V2HfCN2 (P3m1)

This crystal was derived from Ti2HfCN2 (P3m1; itself made from TiN by substitution) by replacing Ti by V.

Structure relaxed by PBE in the program VASP. Relaxed separately: the machine-learned potential SevenNet-l3i5.

Computing times, on virtual CPUs of a shared server
Method | k-points | One run
PBE (VASP) | 12×12×2 | 6.3 min on 16 CPUs
SevenNet-l3i5 | n/a | 2 s on 1 CPU
One run is the wall time to compute the 12-atom cell from scratch, at fixed geometry with those k-points, plus any analysis of its bands, orbitals and charges, which differs between methods.

The density of states is a broadened average over interpolated bands, and can be 20% or more from the value at the Fermi level itself. The formation energy's elemental references include diamond-cubic C. The spins were started parallel, and another order may lie lower.

data_V2HfCN2
_symmetry_space_group_name_H-M 'P3m1'
_symmetry_Int_Tables_number 156
_cell_length_a 3.055
_cell_length_b 3.055
_cell_length_c 14.732
_cell_angle_alpha 90
_cell_angle_beta 90
_cell_angle_gamma 120
loop_
_atom_site_label
_atom_site_fract_x
_atom_site_fract_y
_atom_site_fract_z
C1 0.6667 0.3333 0.0743
C2 0.6667 0.3333 0.6033
N1 0 0 0.2353
N2 0.3333 0.6667 0.4144
N3 0 0 0.7625
N4 0.3333 0.6667 0.9158
V1 0 0 0.9998
V2 0.3333 0.6667 0.1471
V3 0.3333 0.6667 0.6791
V4 0.6667 0.3333 0.835
Hf1 0.6667 0.3333 0.3228
Hf2 0 0 0.5106

Formation energy (eV/atom): PBE gives −1.004, SevenNet-l3i5 gives −1.040
Spin moment per atom (μB): PBE gives 0.07
Volume per atom (Å³): PBE gives 9.93, SevenNet-l3i5 gives 9.86
Density of states within 0.4 eV of E_F (states/eV per atom): PBE gives 0.62

It has no band gap in PBE, and the states at the Fermi level are mainly V d.

At 0 K, SevenNet-l3i5 finds it unstable, with imaginary vibration at the zone centre (down to 213i cm⁻¹).